Relaxed structures: Sr2Sc2Bi2S

Films of Sr2Sc2Bi2S with (100) faces were cut to different thicknesses. Each has the bulk's composition, and bare surfaces. Indices refer to the conventional cell of the ordered crystal (I4/mmm). The in-plane lattice was held at the bulk's, and all atoms relaxed.

The (100) surface of Sr2Sc2Bi2S (I4/mmm), 4.9 Å film, relaxed in r2SCAN:
14
Lattice="17.0904 0 0 0 4.9141 0 0 0 15.4311" pbc="T T F"
S 8.545 2.457 5.941
Sc 8.545 0 6.492
Sr 5.522 2.457 6.457
Sr 11.568 2.457 6.457
Bi 2.09 2.457 6.838
Bi 15 2.457 6.838
Sc 0 0 6.877
Bi 6.455 0 8.593
Bi 10.636 0 8.593
Sc 8.545 2.457 8.554
Sc 0 2.457 8.939
Sr 3.023 0 8.974
Sr 14.067 0 8.974
S 0 0 9.49

The (100) surface of Sr2Sc2Bi2S (I4/mmm), 4.9 Å film, relaxed in PBEsol:
14
Lattice="16.8638 0 0 0 4.8622 0 0 0 15.4311" pbc="T T F"
S 8.432 2.431 5.959
Sc 8.432 0 6.507
Sr 5.459 2.431 6.482
Sr 11.404 2.431 6.482
Bi 2.063 2.431 6.834
Bi 14.8 2.431 6.834
Sc 0 0 6.88
Bi 6.369 0 8.597
Bi 10.495 0 8.597
Sc 8.432 2.431 8.552
Sr 2.972 0 8.949
Sr 13.891 0 8.949
Sc 0 2.431 8.924
S 0 0 9.473

The (100) surface of Sr2Sc2Bi2S (I4/mmm), 7.3 Å film, relaxed in r2SCAN:
21
Lattice="17.0904 0 0 0 4.9141 0 0 0 17.8622" pbc="T T F"
S 8.545 2.457 6.27
Sc 0 0 6.49
Bi 2.057 2.457 6.532
Sr 5.524 2.457 6.483
Sr 11.566 2.457 6.483
Bi 15.034 2.457 6.532
Sc 8.545 0 6.697
S 0 0 8.931
Sr 2.927 0 8.931
Bi 6.434 0 8.931
Bi 10.657 0 8.931
Sr 14.163 0 8.931
Sc 0 2.457 8.931
Sc 8.545 2.457 8.931
Sc 8.545 0 11.165
Bi 2.057 2.457 11.33
Bi 15.034 2.457 11.33
Sc 0 0 11.372
Sr 5.524 2.457 11.379
Sr 11.566 2.457 11.379
S 8.545 2.457 11.592

The (100) surface of Sr2Sc2Bi2S (I4/mmm), 7.3 Å film, relaxed in PBEsol:
21
Lattice="16.8638 0 0 0 4.8622 0 0 0 17.8622" pbc="T T F"
S 8.432 2.431 6.286
Sc 0 0 6.514
Bi 2.024 2.431 6.557
Sr 5.456 2.431 6.567
Sr 11.408 2.431 6.567
Bi 14.84 2.431 6.557
Sc 8.432 0 6.732
S 0 0 8.931
Sr 2.888 0 8.931
Bi 6.341 0 8.931
Bi 10.523 0 8.931
Sr 13.976 0 8.931
Sc 0 2.431 8.931
Sc 8.432 2.431 8.931
Sc 8.432 0 11.13
Sc 0 0 11.348
Bi 2.024 2.431 11.305
Sr 5.456 2.431 11.295
Sr 11.408 2.431 11.295
Bi 14.84 2.431 11.305
S 8.432 2.431 11.576

The (100) surface of Sr2Sc2Bi2S (I4/mmm), 9.7 Å film, relaxed in r2SCAN:
28
Lattice="17.0904 0 0 0 4.9141 0 0 0 20.2933" pbc="T T F"
S 8.545 2.457 6.177
Sr 5.537 2.457 6.435
Sr 11.553 2.457 6.435
Sc 0 0 6.592
Sc 8.545 0 6.663
Bi 2.078 2.457 6.654
Bi 15.013 2.457 6.654
Bi 6.41 0 8.8
Bi 10.68 0 8.8
Sc 8.545 2.457 8.8
Sr 2.94 0 8.927
Sr 14.151 0 8.927
Sc 0 2.457 8.933
S 0 0 9.02
S 8.545 2.457 11.273
Sc 8.545 0 11.36
Sr 5.605 2.457 11.366
Sr 11.485 2.457 11.366
Sc 0 0 11.493
Bi 2.135 2.457 11.493
Bi 14.956 2.457 11.493
Bi 6.467 0 13.64
Bi 10.623 0 13.64
Sc 0 2.457 13.63
Sc 8.545 2.457 13.702
Sr 3.008 0 13.859
Sr 14.083 0 13.859
S 0 0 14.116

The (100) surface of Sr2Sc2Bi2S (I4/mmm), 9.7 Å film, relaxed in PBEsol:
28
Lattice="16.8638 0 0 0 4.8622 0 0 0 20.2933" pbc="T T F"
S 8.432 2.431 6.165
Sr 5.456 2.431 6.531
Sr 11.407 2.431 6.531
Sc 0 0 6.661
Sc 8.432 0 6.681
Bi 2.039 2.431 6.73
Bi 14.825 2.431 6.73
Bi 6.327 0 8.796
Bi 10.537 0 8.796
Sc 8.432 2.431 8.781
Sr 2.895 0 8.975
Sr 13.969 0 8.975
Sc 0 2.431 9.035
S 0 0 9.066
S 8.432 2.431 11.227
Sc 8.432 0 11.259
Sr 5.537 2.431 11.318
Sr 11.327 2.431 11.318
Sc 0 0 11.512
Bi 2.105 2.431 11.497
Bi 14.759 2.431 11.497
Bi 6.393 0 13.564
Bi 10.471 0 13.564
Sc 0 2.431 13.613
Sc 8.432 2.431 13.632
Sr 2.976 0 13.762
Sr 13.888 0 13.762
S 0 0 14.129

The (100) surface of Sr2Sc2Bi2S (I4/mmm), 12.2 Å film, relaxed in r2SCAN:
35
Lattice="17.0904 0 0 0 4.9141 0 0 0 22.7244" pbc="T T F"
S 8.545 2.457 6.238
Sc 0 0 6.479
Bi 2.073 2.457 6.542
Sr 5.547 2.457 6.453
Sr 11.544 2.457 6.453
Bi 15.018 2.457 6.542
Sc 8.545 0 6.721
Sr 2.943 0 8.844
Sr 14.148 0 8.844
S 0 0 8.908
Bi 6.408 0 8.89
Bi 10.682 0 8.89
Sc 0 2.457 8.854
Sc 8.545 2.457 8.874
Sc 0 0 11.362
Sc 8.545 0 11.362
Bi 2.138 2.457 11.362
Sr 5.617 2.457 11.362
S 8.545 2.457 11.362
Sr 11.473 2.457 11.362
Bi 14.952 2.457 11.362
S 0 0 13.816
Bi 6.408 0 13.835
Bi 10.682 0 13.835
Sr 2.943 0 13.88
Sr 14.148 0 13.88
Sc 0 2.457 13.871
Sc 8.545 2.457 13.85
Sc 8.545 0 16.003
Sc 0 0 16.245
Bi 2.073 2.457 16.182
Bi 15.018 2.457 16.182
Sr 5.547 2.457 16.271
Sr 11.544 2.457 16.271
S 8.545 2.457 16.487

The (100) surface of Sr2Sc2Bi2S (I4/mmm), 12.2 Å film, relaxed in PBEsol:
35
Lattice="16.8638 0 0 0 4.8622 0 0 0 22.7244" pbc="T T F"
S 8.432 2.431 6.275
Sc 0 0 6.522
Bi 2.034 2.431 6.604
Sr 5.471 2.431 6.582
Sr 11.393 2.431 6.582
Bi 14.83 2.431 6.604
Sc 8.432 0 6.789
S 0 0 8.926
Sr 2.896 0 8.892
Bi 6.325 0 8.931
Bi 10.538 0 8.931
Sr 13.968 0 8.892
Sc 0 2.431 8.934
Sc 8.432 2.431 8.904
Sc 0 0 11.362
Sc 8.432 0 11.362
Bi 2.095 2.431 11.362
Sr 5.551 2.431 11.362
S 8.432 2.431 11.362
Sr 11.313 2.431 11.362
Bi 14.769 2.431 11.362
S 0 0 13.798
Sr 2.896 0 13.832
Bi 6.325 0 13.794
Bi 10.538 0 13.794
Sr 13.968 0 13.832
Sc 0 2.431 13.791
Sc 8.432 2.431 13.821
Sc 8.432 0 15.936
Bi 2.034 2.431 16.12
Sr 5.471 2.431 16.143
Sr 11.393 2.431 16.143
Bi 14.83 2.431 16.12
Sc 0 0 16.202
S 8.432 2.431 16.45
